Relaxed structures: NbOCl3

Biaxial strain was applied to NbOCl3 in the (001) plane. Positive strain is tensile. The atoms and the rest of the lattice relaxed, so that the only stress is the imposed one.

NbOCl3 (P42/mnm), unstable to distortion according to a learned potential, relaxed in r2SCAN+D3(BJ) (VASP):
{"group": "P4_2/mnm", "cell": {"a": 10.923, "c": 3.792}, "sites": [["Cl", "4g", 0.1064, 0.8936, 0], ["Cl", "8i", 0.1076, 0.3345, 0], ["Nb", "4f", 0.1272, 0.1272, 0], ["O", "4g", 0.1125, 0.1125, 0.5]]}

NbOCl3 (P42/mnm), unstable to distortion according to a learned potential, relaxed in rev-vdW-DF2 (VASP):
{"group": "P4_2/mnm", "cell": {"a": 10.908, "c": 3.81}, "sites": [["Cl", "4g", 0.1069, 0.8931, 0], ["Cl", "8i", 0.1077, 0.3359, 0], ["Nb", "4f", 0.1274, 0.1274, 0], ["O", "4g", 0.1131, 0.1131, 0.5]]}

NbOCl3 (P42/mnm), -1.2% biaxial strain in the (001) plane, relaxed in r2SCAN+D3(BJ) (VASP):
{"group": "P4_2/mnm", "cell": {"a": 10.791, "c": 3.795}, "sites": [["Cl", "4g", 0.1077, 0.8923, 0], ["Cl", "8i", 0.1087, 0.3381, 0], ["Nb", "4f", 0.1284, 0.1284, 0], ["O", "4g", 0.1137, 0.1137, 0.5]]}

NbOCl3 (P42/mnm), -1.2% biaxial strain in the (001) plane, relaxed in rev-vdW-DF2 (VASP):
{"group": "P4_2/mnm", "cell": {"a": 10.777, "c": 3.813}, "sites": [["Cl", "4g", 0.1081, 0.8919, 0], ["Cl", "8i", 0.1089, 0.3394, 0], ["Nb", "4f", 0.1286, 0.1286, 0], ["O", "4g", 0.1143, 0.1143, 0.5]]}

NbOCl3 (P42/mnm), -2.4% biaxial strain in the (001) plane, relaxed in r2SCAN+D3(BJ) (VASP):
{"group": "P4_2/mnm", "cell": {"a": 10.66, "c": 3.8}, "sites": [["Cl", "4g", 0.109, 0.891, 0], ["Cl", "8i", 0.1099, 0.3417, 0], ["Nb", "4f", 0.1296, 0.1296, 0], ["O", "4g", 0.1149, 0.1149, 0.5]]}

NbOCl3 (P42/mnm), -2.4% biaxial strain in the (001) plane, relaxed in rev-vdW-DF2 (VASP):
{"group": "P4_2/mnm", "cell": {"a": 10.646, "c": 3.817}, "sites": [["Cl", "4g", 0.1094, 0.8906, 0], ["Cl", "8i", 0.1101, 0.343, 0], ["Nb", "4f", 0.1297, 0.1297, 0], ["O", "4g", 0.1155, 0.1155, 0.5]]}

NbOCl3 (P42/mnm), -3.6% biaxial strain in the (001) plane, relaxed in r2SCAN+D3(BJ) (VASP):
{"group": "P4_2/mnm", "cell": {"a": 10.529, "c": 3.805}, "sites": [["Cl", "4g", 0.1102, 0.8898, 0], ["Cl", "8i", 0.1111, 0.3453, 0], ["Nb", "4f", 0.1307, 0.1307, 0], ["O", "4g", 0.1162, 0.1162, 0.5]]}

NbOCl3 (P42/mnm), -3.6% biaxial strain in the (001) plane, relaxed in rev-vdW-DF2 (VASP):
{"group": "P4_2/mnm", "cell": {"a": 10.515, "c": 3.823}, "sites": [["Cl", "4g", 0.1108, 0.8892, 0], ["Cl", "8i", 0.1114, 0.3466, 0], ["Nb", "4f", 0.1308, 0.1308, 0], ["O", "4g", 0.1167, 0.1167, 0.5]]}

NbOCl3 (P42/mnm), -3.6% biaxial strain in the (001) plane, other dimensions held, relaxed in r2SCAN+D3(BJ) (VASP):
{"group": "P4_2/mnm", "cell": {"a": 10.529, "c": 3.792}, "sites": [["Cl", "4g", 0.1104, 0.8896, 0], ["Cl", "8i", 0.1112, 0.3452, 0], ["Nb", "4f", 0.1306, 0.1306, 0], ["O", "4g", 0.1153, 0.1153, 0.5]]}

NbOCl3 (P42/mnm), -3.6% biaxial strain in the (001) plane, other dimensions held, relaxed in rev-vdW-DF2 (VASP):
{"group": "P4_2/mnm", "cell": {"a": 10.515, "c": 3.81}, "sites": [["Cl", "4g", 0.1109, 0.8891, 0], ["Cl", "8i", 0.1115, 0.3465, 0], ["Nb", "4f", 0.1308, 0.1308, 0], ["O", "4g", 0.116, 0.116, 0.5]]}
